MgCdSSe (P63mc)

MgCdSSe was derived from HgZnSSe (P63mc; itself made from ZnS by substitution) by replacing Zn by Cd, then replacing Hg by Mg.

Method
We optimised the atoms and lattice with plane-wave HSE06 in our DFT code, keeping the symmetry. For comparison we relaxed it with r2SCAN (our DFT code) and the machine-learned potential PET-OMat-S.

Computing times, on virtual CPUs of a shared AMD EPYC server
Method | k-points | One run
HSE06 (our DFT code) | 7×7×2 | 1.8 min on 2 CPUs
r2SCAN (our DFT code) | 7×7×2 | 54 s on 1 CPU
SCAN (VASP) | 7×7×2 | not given
HISS (our DFT code) | 5×5×2 | 67 s on 2 CPUs
PET-OMat-S | n/a | under 1 s on 1 CPU
One run is the wall time to compute the 8-atom cell from scratch, at fixed geometry with those k-points, plus any analysis of its bands, orbitals and charges, which differs between methods. Semilocal runs correct the energies, forces and stresses of HISS (our DFT code) for a coarse k-mesh, and a single run's time leaves them out.

The formation energy's elemental references include the S8 molecule.

Structure
data_MgCdSSe
_symmetry_space_group_name_H-M 'P63mc'
_symmetry_Int_Tables_number 186
_cell_length_a 4.172
_cell_length_b 4.172
_cell_length_c 13.698
_cell_angle_alpha 90
_cell_angle_beta 90
_cell_angle_gamma 120
loop_
_atom_site_label
_atom_site_fract_x
_atom_site_fract_y
_atom_site_fract_z
S1 0 0 0.1928
Cd1 0 0 0.0067
Se1 0.3333 0.6667 0.432
Mg1 0.3333 0.6667 0.2435

Mg has 3 S at 2.51 and 1 Se at 2.58 Å; Cd has 1 S at 2.55 and 3 Se at 2.62 Å.

Properties
Band gap (eV): HSE06 gives 2.32, r2SCAN gives 1.91
Formation energy (eV/atom): HSE06 gives −1.128, r2SCAN gives −1.174, PET-OMat-S gives −0.980
Volume per atom (Å³): HSE06 gives 25.81, r2SCAN gives 25.73, PET-OMat-S gives 26.42
Bulk modulus (GPa): PET-OMat-S gives 48
Harmonic-mean electron mass (m_e): r2SCAN gives 0.181
Harmonic-mean hole mass (m_e): r2SCAN gives 0.43

In HSE06 the gap is direct. Local-orbital LDA in the program CP2K disagrees on the band gap, giving 1.17 eV. PBEsol in our DFT code disagrees on the band gap, giving 1.31 eV.

Stability
At 0 K, HSE06 finds no imaginary vibration at the zone centre.